BiGa2Al3As6 (P3m1)

This crystal was modelled from InGa2Al3P6 (P3m1; itself made from GaP by substitution) by replacing P by As, then replacing In by Bi.

Method
Structure relaxed by r2SCAN in our DFT code. Relaxed separately: the hybrid HSE06 (VASP) and PBEsol (VASP).

Computing times, on virtual CPUs of a shared Intel Xeon server
Method | k-points | One run
r2SCAN (our DFT code) | 7×7×1 | 82 s on 1 CPU
PBEsol (VASP) | 7×7×1 | not given
r2SCAN+SOC (our DFT code) | 7×7×1 | 2.1 min on 2 CPUs
HSE06 (VASP) | 4×4×1 | not given
HISS (our DFT code) | 4×4×1 | 3 min on 1 CPU
One run is the wall time to compute the 12-atom cell from scratch, at fixed geometry with those k-points, plus any analysis of its bands, orbitals and charges, which differs between methods. Semilocal runs correct the energies, forces and stresses of HSE06 (VASP) and HISS (our DFT code) for a coarse k-mesh, and a single run's time leaves them out.

A machine-learned potential finds that this structure, once disturbed, distorts and gains at least 33 meV per atom. Spin-orbit coupling is left out of the properties listed below, though the crystal holds Bi. The HSE06 k-mesh is coarse, which can put its gap about 0.1 eV off.

Structure
The crystal is trigonal (P3m1). Its primitive cell in extended XYZ format, in Å:
12
Lattice="2.0187 3.4964 0 -4.0373 0 0 0 0 21.0226" pbc="T T T"
Al 0 2.331 0.437
Al 0 0 10.305
Al 0 2.331 13.574
As 0 0 6.223
As 0 2.331 2.934
As 0 0 12.807
As 0 2.331 9.523
As 0 0 20.668
As 0 2.331 16.059
Ga 0 0 3.733
Ga 0 2.331 7.02
Bi 0 0 17.555

Al has 4 As at 2.45 to 2.50 Å; Ga has 4 As at 2.46 to 2.50 Å; Bi has 4 As at 2.77 to 3.11 Å.

Properties
Band gap (eV): r2SCAN gives 0.25, HSE06 gives 0.51, PBEsol gives 0.09
Formation energy (eV/atom): r2SCAN gives −0.379, HSE06 gives −0.383, PBEsol gives −0.230
Volume per atom (Å³): r2SCAN gives 24.73, HSE06 gives 24.73, PBEsol gives 24.62
Harmonic-mean electron mass (m_e): HSE06 gives 0.635
Harmonic-mean hole mass (m_e): HSE06 gives 0.62
Highest TO phonon at Γ (cm⁻¹): r2SCAN gives 357, PBEsol gives 353

Stability
At 0 K, r2SCAN finds a vibration that is very soft or unstable.